Crystal record: YLuCl3F3 (Fmm2)

YLuCl3F3 was derived from ScF3 (Pm-3m) by replacing Sc by Lu, then replacing 50% of the Lu by Y in an ordered pattern, then replacing 50% of the F by Cl in an ordered pattern.

How was it computed?
We optimised the atoms and lattice with plane-wave r2SCAN in VASP, keeping the symmetry. We then ran the hybrid HSE06@PBE (GPAW) on the result. For comparison we relaxed it with PBEsol (GPAW).

Computing times, on virtual CPUs of a shared Intel Xeon server
Method | k-points | One run
r2SCAN (VASP) | 5×5×5 | not given
r2SCAN (GPAW) | 5×5×5 | 18 min on 8 CPUs
PBEsol (GPAW) | 5×5×5 | 4.5 min on 2 CPUs
HSE06@PBE (GPAW) | 3×3×3 | 2.2 min on 4 CPUs
One run is the wall time to compute the 8-atom cell from scratch, at fixed geometry with those k-points, plus any analysis of its bands, orbitals and charges, which differs between methods.

The cell's proportions changed by 22% as it relaxed. A machine-learned potential finds that this structure, once disturbed, distorts and gains at least 12 meV per atom.

Where are the atoms?
The crystal is orthorhombic, Fmm2 (No. 42), with a = 8.518 Å, b = 10.457 Å, c = 9.541 Å. Its sites are F 8d (0.249, 0, 0.500), 4a (0, 0, 0.254); Cl 8c (0, 0.2474, 0.496), 4a (0, 0, 0.749); Y 4a (0, 0, 0.025); Lu 4a (0, 0, 0.480).

What is known of its stability?
At 0 K, the machine-learned potential PET-MAD-S 1.6 finds it unstable, with imaginary vibration at the zone centre (down to 53i cm⁻¹).

What does the calculation predict?
Band gap (eV): r2SCAN gives 5.00, HSE06@PBE gives 6.05, PBEsol gives 4.33
Formation energy (eV/atom): r2SCAN gives −3.439, PBEsol gives −3.147
Volume per atom (Å³): r2SCAN gives 26.56, PBEsol gives 26.03
Harmonic-mean electron mass (m_e): r2SCAN gives 0.818, PBEsol gives 0.768

In r2SCAN the gap is direct in this ordered cell; the valence edge is mainly Cl p; the conduction edge is mainly Y d and Lu d. mBJ in the program VASP has no result, as it failed a test of convergence.